Relaxed structures: Au4In3Sn

Biaxial strain was applied to Au4In3Sn in the (010) plane. Positive strain is tensile. Indices refer to the conventional cell of the ordered crystal (Pmm2). The atoms and the rest of the lattice relaxed, so that the only stress is the imposed one.

Au4In3Sn (Pmm2), relaxed in PBE (VASP):
{"group": "Pmm2", "cell": {"a": 3.834, "b": 4.321, "c": 10.681}, "sites": [["Au", "1a", 0, 0, 0.4069], ["Au", "1b", 0, 0.5, 0.5925], ["Au", "1c", 0.5, 0, 0.9098], ["Au", "1d", 0.5, 0.5, 0.0914], ["In", "1a", 0, 0, 0.1406], ["In", "1b", 0, 0.5, 0.8571], ["In", "1c", 0.5, 0, 0.6447], ["Sn", "1d", 0.5, 0.5, 0.3571]]}

Au4In3Sn (Pmm2), -3% biaxial strain in the (010) plane, relaxed in PBE (VASP):
{"group": "Pmm2", "cell": {"a": 3.721, "b": 4.537, "c": 10.333}, "sites": [["Au", "1a", 0, 0, 0.4102], ["Au", "1b", 0, 0.5, 0.5905], ["Au", "1c", 0.5, 0, 0.9121], ["Au", "1d", 0.5, 0.5, 0.0872], ["In", "1a", 0, 0, 0.1409], ["In", "1b", 0, 0.5, 0.858], ["In", "1c", 0.5, 0, 0.6432], ["Sn", "1d", 0.5, 0.5, 0.358]]}

Au4In3Sn (Pmm2), -1.5% biaxial strain in the (010) plane, relaxed in PBE (VASP):
{"group": "Pmm2", "cell": {"a": 3.778, "b": 4.435, "c": 10.493}, "sites": [["Au", "1a", 0, 0, 0.4086], ["Au", "1b", 0, 0.5, 0.5918], ["Au", "1c", 0.5, 0, 0.9108], ["Au", "1d", 0.5, 0.5, 0.0889], ["In", "1a", 0, 0, 0.1404], ["In", "1b", 0, 0.5, 0.8579], ["In", "1c", 0.5, 0, 0.6435], ["Sn", "1d", 0.5, 0.5, 0.358]]}

Au4In3Sn (Pmm2), +1.5% biaxial strain in the (010) plane, relaxed in PBE (VASP):
{"group": "Pmm2", "cell": {"a": 3.894, "b": 4.233, "c": 10.812}, "sites": [["Au", "1a", 0, 0, 0.4058], ["Au", "1b", 0, 0.5, 0.5934], ["Au", "1c", 0.5, 0, 0.9089], ["Au", "1d", 0.5, 0.5, 0.093], ["In", "1a", 0, 0, 0.1413], ["In", "1b", 0, 0.5, 0.8564], ["In", "1c", 0.5, 0, 0.6449], ["Sn", "1d", 0.5, 0.5, 0.3561]]}

Au4In3Sn (Pmm2), +3% biaxial strain in the (010) plane, relaxed in PBE (VASP):
{"group": "Pmm2", "cell": {"a": 3.951, "b": 4.125, "c": 10.972}, "sites": [["Au", "1a", 0, 0, 0.4055], ["Au", "1b", 0, 0.5, 0.5946], ["Au", "1c", 0.5, 0, 0.9081], ["Au", "1d", 0.5, 0.5, 0.0943], ["In", "1a", 0, 0, 0.1421], ["In", "1b", 0, 0.5, 0.8552], ["In", "1c", 0.5, 0, 0.6462], ["Sn", "1d", 0.5, 0.5, 0.354]]}

Au4In3Sn (Pmm2), +3% biaxial strain in the (010) plane, other dimensions held, relaxed in PBE (VASP):
{"group": "Pmm2", "cell": {"a": 3.951, "b": 4.331, "c": 10.972}, "sites": [["Au", "1a", 0, 0, 0.4054], ["Au", "1b", 0, 0.5, 0.5927], ["Au", "1c", 0.5, 0, 0.9099], ["Au", "1d", 0.5, 0.5, 0.0934], ["In", "1a", 0, 0, 0.1405], ["In", "1b", 0, 0.5, 0.8566], ["In", "1c", 0.5, 0, 0.6447], ["Sn", "1d", 0.5, 0.5, 0.3569]]}
